Relaxed structures: BaAgN

A uniaxial stress strained BaAgN along [010]. Positive strain is tensile. The atoms and the rest of the lattice relaxed, so that the only stress is the imposed one.

BaAgN (C2/c), -1.2% uniaxial strain along [010], relaxed in r2SCAN (VASP):
{"group": "C2/c", "cell": {"a": 15.347, "b": 5.755, "c": 9.545, "beta": 104.33}, "sites": [["Ag", "4c", 0.25, 0.25, 0], ["Ag", "8f", 0.0683, 0.2635, 0.9268], ["Ba", "4e", 0, 0.2534, 0.25], ["Ba", "8f", 0.1677, 0.2384, 0.6252], ["N", "4a", 0, 0, 0], ["N", "8f", 0.1622, 0.4955, 0.3786]]}

BaAgN (C2/c), -1.2% uniaxial strain along [010], relaxed in PBEsol (VASP):
{"group": "C2/c", "cell": {"a": 15.157, "b": 5.693, "c": 9.425, "beta": 104.36}, "sites": [["Ag", "4c", 0.25, 0.25, 0], ["Ag", "8f", 0.0673, 0.2635, 0.9256], ["Ba", "4e", 0, 0.2547, 0.25], ["Ba", "8f", 0.1679, 0.2376, 0.6256], ["N", "4a", 0, 0, 0], ["N", "8f", 0.1619, 0.4961, 0.3787]]}

BaAgN (C2/c), +1.2% uniaxial strain along [010], relaxed in r2SCAN (VASP):
{"group": "C2/c", "cell": {"a": 15.223, "b": 5.895, "c": 9.465, "beta": 104.34}, "sites": [["Ag", "4c", 0.25, 0.25, 0], ["Ag", "8f", 0.0673, 0.2614, 0.9256], ["Ba", "4e", 0, 0.2557, 0.25], ["Ba", "8f", 0.1681, 0.2388, 0.6252], ["N", "4a", 0, 0, 0], ["N", "8f", 0.1616, 0.4983, 0.3798]]}

BaAgN (C2/c), +1.2% uniaxial strain along [010], relaxed in PBEsol (VASP):
{"group": "C2/c", "cell": {"a": 15.035, "b": 5.831, "c": 9.342, "beta": 104.37}, "sites": [["Ag", "4c", 0.25, 0.25, 0], ["Ag", "8f", 0.0663, 0.2609, 0.924], ["Ba", "4e", 0, 0.2573, 0.25], ["Ba", "8f", 0.1683, 0.238, 0.6254], ["N", "4a", 0, 0, 0], ["N", "8f", 0.1613, 0.4994, 0.3796]]}

BaAgN (C2/c), +2.4% uniaxial strain along [010], relaxed in r2SCAN (VASP):
{"group": "C2/c", "cell": {"a": 15.163, "b": 5.964, "c": 9.426, "beta": 104.34}, "sites": [["Ag", "4c", 0.25, 0.25, 0], ["Ag", "8f", 0.0668, 0.2603, 0.925], ["Ba", "4e", 0, 0.2569, 0.25], ["Ba", "8f", 0.1682, 0.239, 0.6252], ["N", "4a", 0, 0, 0], ["N", "8f", 0.1613, 0.4998, 0.3804]]}

BaAgN (C2/c), +2.4% uniaxial strain along [010], relaxed in PBEsol (VASP):
{"group": "C2/c", "cell": {"a": 14.977, "b": 5.9, "c": 9.301, "beta": 104.37}, "sites": [["Ag", "4c", 0.25, 0.25, 0], ["Ag", "8f", 0.0658, 0.2597, 0.9232], ["Ba", "4e", 0, 0.2586, 0.25], ["Ba", "8f", 0.1685, 0.2383, 0.6253], ["N", "4a", 0, 0, 0], ["N", "8f", 0.161, 0.4989, 0.8801]]}

BaAgN (C2/c), +2.4% uniaxial strain along [010], other dimensions held, relaxed in r2SCAN (VASP):
{"group": "C2/c", "cell": {"a": 15.284, "b": 5.964, "c": 9.504, "beta": 104.34}, "sites": [["Ag", "4c", 0.25, 0.25, 0], ["Ag", "8f", 0.0675, 0.2591, 0.9264], ["Ba", "4e", 0, 0.2578, 0.25], ["Ba", "8f", 0.1675, 0.2398, 0.6247], ["N", "4a", 0, 0, 0], ["N", "8f", 0.1611, 0.499, 0.8813]]}

BaAgN (C2/c), +2.4% uniaxial strain along [010], other dimensions held, relaxed in PBEsol (VASP):
{"group": "C2/c", "cell": {"a": 15.094, "b": 5.9, "c": 9.383, "beta": 104.37}, "sites": [["Ag", "4c", 0.25, 0.25, 0], ["Ag", "8f", 0.0665, 0.2586, 0.9248], ["Ba", "4e", 0, 0.2595, 0.25], ["Ba", "8f", 0.1678, 0.239, 0.625], ["N", "4a", 0, 0, 0], ["N", "8f", 0.1607, 0.4978, 0.8811]]}
